Computed properties of CuCd2Zn5O8 (P3m1)

This crystal was built from MgCd2Zn5O8 (P3m1; itself made from ZnO by substitution) by replacing Mg by Cu.

Method
We optimised the atoms and lattice with plane-wave PBEsol, keeping the symmetry. For comparison we relaxed it with the machine-learned potential SevenNet-0.

Computing times, on virtual CPUs of a shared Intel Xeon (Granite Rapids) server
Method | k-points | One run
PBEsol | 11×11×2 | 1.8 min on 8 CPUs
SevenNet-0 | n/a | 2.8 s on 1 CPU
One run is the wall time to compute the 16-atom cell from scratch, at fixed geometry with those k-points, plus any analysis of its bands, orbitals and charges, which differs between methods.

The density of states is a broadened average over interpolated bands, and can be 20% or more from the value at the Fermi level itself. PBEsol often misses the gap of magnetic compounds like this one. The spins were started parallel, and another order may lie lower.

Structure
The crystal is trigonal (P3m1). Its primitive cell in extended XYZ format, in Å:
16
Lattice="3.2837 0 0 -1.6418 2.8438 0 0 0 21.6792" pbc="T T T"
O 1.642 0.948 4.577
O 0 1.896 2.031
O 1.642 0.948 9.701
O 0 1.896 7.148
O 1.642 0.948 16.052
O 0 1.896 12.855
O 1.642 0.948 21.216
O 0 1.896 18.626
Cu 0 1.896 0.045
Zn 1.642 0.948 2.606
Zn 1.642 0.948 7.764
Zn 0 1.896 5.185
Zn 1.642 0.948 19.237
Zn 0 1.896 16.655
Cd 1.642 0.948 13.852
Cd 0 1.896 10.693

Properties
Property | PBEsol | SevenNet-0
Formation energy (eV/atom) | −1.179 | n/a
Spin moment per atom (μB) | 0.03 | n/a
Volume per atom (Å³) | 12.65 | 13.37
Density of states within 0.4 eV of E_F (states/eV per atom) | 0.21 | n/a

It has no band gap in PBEsol.